Relaxed structures: GeSiO4

One point defect at a time was put into GeSiO4: Si vacancy; Ge vacancy. The perfect cell has 36 atoms. Its lattice was held, and the atoms relaxed.

GeSiO4 (P21/c), relaxed in PBEsol (VASP):
{"group": "P2_1/c", "cell": {"a": 5.119, "b": 4.318, "c": 5.118, "beta": 113.95}, "sites": [["Ge", "2a", 0, 0, 0], ["O", "4e", 0.1632, 0.6818, 0.8607], ["O", "4e", 0.3585, 0.2025, 0.1654], ["Si", "2d", 0.5, 0, 0.5]]}

A neutral Si vacancy in GeSiO4 (P21/c), 36-atom cell, spin-polarized, relaxed in PBEsol (VASP):
{"group": "P-1", "cell": {"a": 6.696, "b": 6.697, "c": 7.055, "alpha": 86.27, "beta": 86.25, "gamma": 79.71}, "sites": [["Ge", "1g", 0, 0.5, 0.5], ["Ge", "1h", 0.5, 0.5, 0.5], ["Ge", "2i", 0.1605, 0.1617, 0.1778], ["Ge", "2i", 0.3346, 0.8377, 0.829], ["O", "2i", 0.0361, 0.252, 0.3977], ["O", "2i", 0.0766, 0.3798, 0.7451], ["O", "2i", 0.0898, 0.7802, 0.9406], ["O", "2i", 0.1206, 0.9037, 0.2476], ["O", "2i", 0.2224, 0.419, 0.0592], ["O", "2i", 0.2498, 0.5503, 0.3838], ["O", "2i", 0.2675, 0.9493, 0.5914], ["O", "2i", 0.2908, 0.0954, 0.9337], ["O", "2i", 0.374, 0.5716, 0.735], ["O", "2i", 0.4133, 0.1182, 0.2811], ["O", "2i", 0.4168, 0.7112, 0.0694], ["O", "2i", 0.4404, 0.2485, 0.6095], ["Si", "1f", 0.5, 0, 0.5], ["Si", "2i", 0.171, 0.6619, 0.1626], ["Si", "2i", 0.3299, 0.3331, 0.836]]}

A neutral Ge vacancy in GeSiO4 (P21/c), 36-atom cell, spin-polarized, relaxed in PBEsol (VASP):
{"group": "P-1", "cell": {"a": 6.696, "b": 6.697, "c": 7.055, "alpha": 86.27, "beta": 86.25, "gamma": 79.71}, "sites": [["Ge", "1a", 0, 0, 0], ["Ge", "2i", 0.1649, 0.6677, 0.664], ["Ge", "2i", 0.3406, 0.3299, 0.3266], ["O", "2i", 0.0594, 0.2542, 0.8919], ["O", "2i", 0.0811, 0.3826, 0.2188], ["O", "2i", 0.0872, 0.7845, 0.4253], ["O", "2i", 0.1262, 0.9284, 0.7637], ["O", "2i", 0.2056, 0.4071, 0.5622], ["O", "2i", 0.2422, 0.5498, 0.9078], ["O", "2i", 0.2455, 0.9493, 0.119], ["O", "2i", 0.2742, 0.0807, 0.435], ["O", "2i", 0.3915, 0.5915, 0.2261], ["O", "2i", 0.4106, 0.7155, 0.5529], ["O", "2i", 0.4183, 0.1218, 0.733], ["O", "2i", 0.4605, 0.2667, 0.0951], ["Si", "1c", 0, 0.5, 0], ["Si", "1e", 0.5, 0.5, 0], ["Si", "2i", 0.1665, 0.1682, 0.6661], ["Si", "2i", 0.3381, 0.8358, 0.3248]]}
